Relaxed structures: Ta2TiC3

One point defect at a time was put into Ta2TiC3: C vacancy (site 2 of 2); Ti-on-Ta antisite; H interstitial. The perfect cell has 30 atoms. Its lattice was held, and the atoms relaxed.

Ta2TiC3 (Immm), relaxed in r2SCAN (VASP):
{"group": "Immm", "cell": {"a": 3.13, "b": 4.427, "c": 9.391}, "sites": [["C", "2d", 0, 0.5, 0], ["C", "4j", 0, 0.5, 0.3354], ["Ta", "4i", 0, 0, 0.3352], ["Ti", "2a", 0, 0, 0]]}

A neutral C vacancy (site 2 of 2) in Ta2TiC3 (Immm), 30-atom cell, relaxed in r2SCAN (VASP):
29
Lattice="-4.695 -2.2136 -4.6955 -4.695 -2.2136 4.6955 -6.26 4.4272 0" pbc="T T T"
C -6.269 -2.211 -3.149
Ta -6.265 0.013 -3.147
Ta -9.379 0.105 -3.142
C -9.394 2.2 -3.148
C -10.948 -0.004 -1.559
Ta -7.775 -2.226 -1.498
Ta -4.709 -2.206 -1.522
C -7.824 -0.014 -1.54
C -4.695 0 -1.531
Ta -7.825 2.214 -1.52
Ti -6.343 0.011 -0.074
Ti -3.047 -0.011 -0.074
C -9.39 -2.214 -0.004
C -6.271 -2.199 0.001
Ti -12.52 0 -0.04
Ti -9.38 -0.005 -0.018
C -9.398 2.225 0.016
C -6.252 2.203 0.016
C -3.119 2.199 0.001
Ta -7.82 -2.226 1.549
C -10.951 0.014 1.547
C -7.816 -0.002 1.547
Ta -7.825 2.214 1.549
Ta -10.966 2.109 1.553
C -9.397 2.217 3.137
C -6.261 -2.2 3.156
Ta -9.376 -0.008 3.173
Ta -6.31 0.012 3.198
Ti -4.705 -2.208 4.678

A neutral C vacancy (site 2 of 2) in Ta2TiC3 (Immm), 30-atom cell, relaxed in PBEsol (GPAW):
29
Lattice="-4.6666 -2.2015 -4.6658 -4.6666 -2.2015 4.6658 -6.2221 4.403 0" pbc="T T T"
C -6.23 -2.199 -3.133
Ta -6.226 0.009 -3.122
Ta -9.322 0.094 -3.119
C -9.337 2.187 -3.133
Ta -7.731 -2.212 -1.494
Ta -4.677 -2.194 -1.519
C -10.881 -0.003 -1.544
C -7.777 -0.013 -1.527
C -4.667 0 -1.518
Ta -7.778 2.201 -1.518
Ti -6.302 0.01 -0.071
Ti -3.032 -0.01 -0.071
C -9.333 -2.201 -0.004
C -6.233 -2.187 0
Ti -12.444 0 -0.035
Ti -9.325 -0.005 -0.017
C -9.341 2.212 0.015
C -6.215 2.191 0.015
C -3.101 2.187 0
Ta -7.774 -2.21 1.544
C -10.884 0.015 1.533
C -7.77 -0.002 1.533
Ta -10.899 2.107 1.547
Ta -7.778 2.201 1.543
C -6.223 -2.188 3.139
Ta -9.323 -0.007 3.147
C -9.341 2.205 3.121
Ta -6.268 0.011 3.172
Ti -4.675 -2.197 4.649

A neutral Ti-on-Ta antisite in Ta2TiC3 (Immm), 30-atom cell, relaxed in r2SCAN (VASP):
30
Lattice="-4.695 -2.2136 -4.6955 -4.695 -2.2136 4.6955 -6.26 4.4272 0" pbc="T T T"
C -6.262 -2.213 -3.149
Ta -9.394 0.012 -3.148
Ta -6.256 -0.012 -3.148
C -9.388 2.213 -3.149
Ta -7.84 -2.224 -1.557
Ta -7.81 2.224 -1.557
Ta -4.695 -2.214 -1.528
C -10.954 0 -1.545
C -7.825 0 -1.548
C -4.696 0 -1.545
C -9.389 -2.214 0.001
C -6.25 -2.215 0.008
Ti -12.504 0.008 0.009
Ti -9.394 0.009 0.01
Ti -6.256 -0.009 0.01
Ti -3.146 -0.008 0.009
C -9.4 2.215 0.008
C -6.261 2.214 0.001
C -3.13 2.214 0.001
Ta -7.809 -2.222 1.545
Ti -4.695 -2.214 1.548
C -10.954 0.01 1.548
C -7.825 0 1.544
C -4.696 -0.01 1.548
Ta -7.841 2.222 1.545
C -6.253 -2.214 3.139
Ta -9.394 0.01 3.139
Ta -6.256 -0.01 3.139
C -9.397 2.214 3.139
Ti -4.695 -2.214 4.68

A neutral Ti-on-Ta antisite in Ta2TiC3 (Immm), 30-atom cell, relaxed in PBEsol (GPAW):
30
Lattice="-4.6666 -2.2015 -4.6658 -4.6666 -2.2015 4.6658 -6.2221 4.403 0" pbc="T T T"
C -6.223 -2.2 -3.134
Ta -9.336 0.007 -3.124
Ta -6.219 -0.007 -3.124
C -9.332 2.2 -3.134
Ta -7.788 -2.211 -1.549
Ta -4.667 -2.201 -1.526
C -10.888 -0.001 -1.531
C -7.778 0 -1.533
C -4.667 0.001 -1.531
Ta -7.768 2.211 -1.549
C -9.332 -2.201 0.001
C -6.21 -2.203 0.011
Ti -12.432 0.007 0.007
Ti -9.337 0.008 0.008
Ti -6.218 -0.008 0.008
Ti -3.123 -0.007 0.007
C -9.345 2.203 0.011
C -6.224 2.201 0.001
C -3.111 2.201 0
Ta -7.763 -2.206 1.541
Ti -4.667 -2.201 1.542
C -10.889 0.014 1.533
C -7.778 0 1.53
C -4.667 -0.014 1.533
Ta -7.792 2.206 1.541
C -6.212 -2.202 3.122
Ta -9.338 0.01 3.116
Ta -6.218 -0.01 3.116
C -9.343 2.202 3.122
Ti -4.667 -2.201 4.653

A neutral H interstitial in Ta2TiC3 (Immm), 30-atom cell, relaxed in r2SCAN (VASP):
31
Lattice="-4.695 -2.2136 -4.6955 -4.695 -2.2136 4.6955 -6.26 4.4272 0" pbc="T T T"
C -6.229 -2.236 -3.151
C -9.367 2.19 -3.155
Ta -9.376 -0.01 -3.141
Ta -6.297 -0.063 -3.043
Ta -7.777 -2.261 -1.566
C -10.926 -0.032 -1.544
C -7.802 -0.023 -1.535
C -4.672 -0.022 -1.545
Ta -10.93 2.186 -1.539
Ta -7.798 2.215 -1.55
C -9.334 -2.269 0
C -6.239 -2.244 0
H -10.189 -1.515 0
Ti -12.479 -0.028 0
Ti -6.227 -0.022 0
Ti -3.116 -0.027 0
Ti -9.268 0.089 0
C -9.359 2.212 0
C -6.227 2.192 0
C -3.1 2.189 0
Ti -6.254 4.393 0
C -10.926 -0.032 1.544
C -7.802 -0.023 1.535
C -4.672 -0.022 1.545
Ta -10.93 2.186 1.539
Ta -7.798 2.215 1.55
Ta -7.777 -2.261 1.566
Ta -6.297 -0.063 3.043
Ta -9.376 -0.01 3.141
C -6.229 -2.236 3.151
C -9.367 2.19 3.155

A neutral H interstitial in Ta2TiC3 (Immm), 30-atom cell, relaxed in PBEsol (GPAW):
31
Lattice="-4.6666 -2.2015 -4.6658 -4.6666 -2.2015 4.6658 -6.2221 4.403 0" pbc="T T T"
C -6.19 -2.227 -3.135
Ta -9.315 -0.015 -3.118
C -9.309 2.177 -3.14
Ta -6.248 -0.063 -3.03
Ta -7.735 -2.243 -1.557
C -10.858 -0.034 -1.527
C -7.754 -0.024 -1.519
C -4.64 -0.024 -1.528
Ta -10.861 2.174 -1.536
Ta -7.749 2.196 -1.545
C -9.289 -2.247 0
C -6.2 -2.232 0
H -10.173 -1.478 0
Ti -12.41 -0.025 0
Ti -6.189 -0.024 0
Ti -3.091 -0.029 0
Ti -9.219 0.085 0
C -9.3 2.201 0
C -6.188 2.178 0
C -3.079 2.176 0
Ti -6.212 4.367 0
C -10.858 -0.034 1.527
C -7.754 -0.024 1.519
C -4.64 -0.024 1.528
Ta -10.861 2.174 1.536
Ta -7.749 2.196 1.545
Ta -7.735 -2.243 1.557
Ta -6.248 -0.063 3.03
C -6.19 -2.227 3.135
Ta -9.315 -0.015 3.118
C -9.309 2.177 3.14
